Orthorhombic Ti3CAs from first principles

Ti3CAs was built from Nb3CAs (Cmcm) by replacing Nb by Ti.

The geometry is from r2SCAN (VASP, 520 eV cutoff) under symmetry constraints. Values from PBEsol (GPAW) and the machine-learned potential PET-MAD-S 1.6 follow a separate relaxation.

Computing times, on virtual CPUs of a shared Intel Xeon server
Method | k-points | One run
r2SCAN (VASP) | 10×10×4 | not given
r2SCAN (GPAW) | 10×10×4 | 5.7 min on 8 CPUs
PBEsol (GPAW) | 10×10×4 | 2.1 min on 8 CPUs
mBEEF (VASP) | 10×10×4 | not given
PET-MAD-S 1.6 | n/a | under 1 s on 1 CPU
PBEsol+DMFT (w2dynamics) | 12×12×4 | not given
One run is the wall time to compute the 10-atom cell from scratch, at fixed geometry with those k-points, plus any analysis of its bands, orbitals and charges, which differs between methods. DMFT's k-points and times are for primitive cells, which can have fewer atoms, and one run covers its bands and all the iterations of its loop.

The formation energy's elemental references include diamond-cubic C. The density of states is a broadened average over interpolated bands, and can be 20% or more from the value at the Fermi level itself.

Property | r2SCAN | PBEsol | PET-MAD-S 1.6
Formation energy (eV/atom) | −1.060 | −0.997 | −1.039
Volume per atom (Å³) | 13.73 | 13.38 | 13.72
Bulk modulus (GPa) | n/a | n/a | 145
Density of states within 0.4 eV of E_F (states/eV per atom) | 0.47 | 0.49 | n/a

It has no band gap in r2SCAN, and the states at the Fermi level are mainly Ti d. Dynamical mean-field theory (PBEsol+DMFT in w2dynamics; U = 3.7 eV and J = 0.57 eV on Ti d; a static U of 2 eV on As p) describes the paramagnet at 600 K. Such results depend on U and J, and some true Mott insulators stay metals. The paramagnet is a Fermi liquid. It has a mass enhancement of 1.1 and no large unscreened d moment.

At 0 K, PET-MAD-S 1.6 finds no imaginary vibration in a supercell of 80 atoms.

The crystal is orthorhombic, Cmcm (No. 63), with a = 3.273 Å, b = 10.317 Å, c = 8.132 Å. Its sites are C 4a (0, 0, 0); As 4c (0, 0.2531, 1/4); Ti 4c (0, 0.0544, 3/4), 8f (0, 0.6294, 0.052).